K7LiS4 (P-43m)

K7LiS4 was derived from Li2S (Fm-3m) by replacing 87.5% of the Li by K in an ordered pattern.

PBEsol: plane-wave DFT (VASP), gave the structure
HSE06@PBE: hybrid DFT (GPAW), at the PBEsol geometry
PET-OMAD-S: machine-learned potential, relaxed for itself

Computing times, on virtual CPUs of a shared Intel Xeon server
Method | k-points | One run
PBEsol (VASP) | 5×5×5 | not given
r2SCAN (VASP) | 5×5×5 | not given
HSE06@PBE (GPAW) | 3×3×3 | 2 min on 4 CPUs
PET-OMAD-S | n/a | under 1 s on 1 CPU
One run is the wall time to compute the 12-atom cell from scratch, at fixed geometry with those k-points, plus any analysis of its bands, orbitals and charges, which differs between methods.

A machine-learned potential finds that this structure, once disturbed, distorts and gains at least 28 meV per atom. The formation energy's elemental references include the S8 molecule.

Property | Method and value
Band gap (eV) | PBEsol gives 2.31, HSE06@PBE gives 3.34
Formation energy (eV/atom) | PBEsol gives −1.039, PET-OMAD-S gives −1.051
Volume per atom (Å³) | PBEsol gives 31.00, PET-OMAD-S gives 30.85
Harmonic-mean electron mass (m_e) | PBEsol gives 0.355
Harmonic-mean hole mass (m_e) | PBEsol gives 3.08

In PBEsol the gap is direct in this ordered cell; the valence edge is mainly S p; the conduction edge is mainly S s and K s. Local-orbital vdW-DF2 in the program SIESTA disagrees on the formation energy, giving −1.416 eV/atom.

At 0 K, PBEsol finds it unstable, with imaginary vibration at the zone centre (down to 87i cm⁻¹).

The crystal is cubic (P-43m). Its primitive cell in extended XYZ format, in Å:
12
Lattice="-7.1922 0 0 0 0 7.1922 0 7.1922 0" pbc="T T T"
K -1.798 5.394 5.394
K -1.798 1.798 1.798
K -5.394 1.798 5.394
K -5.394 5.394 1.798
K -5.394 1.798 1.798
K -5.394 5.394 5.394
K -1.798 5.394 1.798
Li -1.798 1.798 5.394
S -0.085 0.085 7.107
S -0.085 3.511 3.681
S -3.511 3.511 7.107
S -3.511 0.085 3.681